Tetragonal BaYCo4P4 from first principles

The starting structure is a calculated one, made by putting other elements into a structure from the Materials Project or the Crystallography Open Database and relaxing it with the learned potential PET-OMat.

We optimised the atoms and lattice with plane-wave PBEsol in our DFT code, keeping the symmetry. We then ran the hybrid HSE06 (our DFT code) on the result. For comparison we relaxed it with the machine-learned potential PET-OMat-S and r2SCAN (our DFT code).

Computing times, on virtual CPUs of a shared AMD EPYC server
Method | k-points | One run
PBEsol (our DFT code) | 8×8×3 | 36 s on 1 CPU
TASK (VASP) | 8×8×3 | not given
r2SCAN (our DFT code) | 8×8×3 | 35 s on 1 CPU
HSE06 (our DFT code) | 8×8×3 | 78 s on 4 CPUs
HISS (our DFT code) | 8×8×3 | 76 s on 4 CPUs
PET-OMat-S | n/a | under 1 s on 1 CPU
PBEsol+DMFT (w2dynamics) | 10×10×4 | not given
One run is the wall time to compute the 10-atom cell from scratch, at fixed geometry with those k-points, plus any analysis of its bands, orbitals and charges, which differs between methods. DMFT's k-points and times are for primitive cells, which can have fewer atoms, and one run covers its bands and all the iterations of its loop.

The properties listed below are for a state with no moment on Co. The formation energy's elemental references include orthorhombic P. HSE06 tends to make a metal's bands too wide and its moments too large, so a GGA is often nearer to measurement. The density of states is a broadened average over interpolated bands, and can be 20% or more from the value at the Fermi level itself.

The crystal is tetragonal (P4/mmm). Its primitive cell in extended XYZ format, in Å:
10
Lattice="3.7154 0 0 0 3.7154 0 0 0 10.9567" pbc="T T T"
P 0 0 4.279
P 0 0 6.678
P 1.858 1.858 1.914
P 1.858 1.858 9.043
Co 0 1.858 3.093
Co 0 1.858 7.864
Co 1.858 0 3.093
Co 1.858 0 7.864
Y 1.858 1.858 5.478
Ba 0 0 0

Property | PBEsol | HSE06 | PET-OMat-S | r2SCAN
Formation energy (eV/atom) | −1.021 | n/a | −0.927 | −0.916
Volume per atom (Å³) | 15.12 | n/a | 15.95 | 15.55
Bulk modulus (GPa) | 122 | n/a | 98 | 118
Density of states at E_F (states/eV per atom) | 0.75 | 0.30 | n/a | 0.75
Shear modulus (GPa) | 74 | n/a | 58 | 72
Debye temperature from elasticity (K) | 453 | n/a | 404 | 450
Highest phonon at Γ (cm⁻¹) | 385 | n/a | 359 | 375

It has no band gap in PBEsol, and the states at the Fermi level are mainly Co d. It has none in HSE06 or HISS either. Dynamical mean-field theory (PBEsol+DMFT in w2dynamics; U = 7.3 eV and J = 0.88 eV on Co d; a static U of 2 eV on P p) describes the paramagnet at 600 K. Such results depend on U and J, and some true Mott insulators stay metals. The paramagnet is a Fermi liquid. It has a mass enhancement of 1.4 and no large unscreened d moment.

At 0 K, PBEsol finds no imaginary vibration at the zone centre.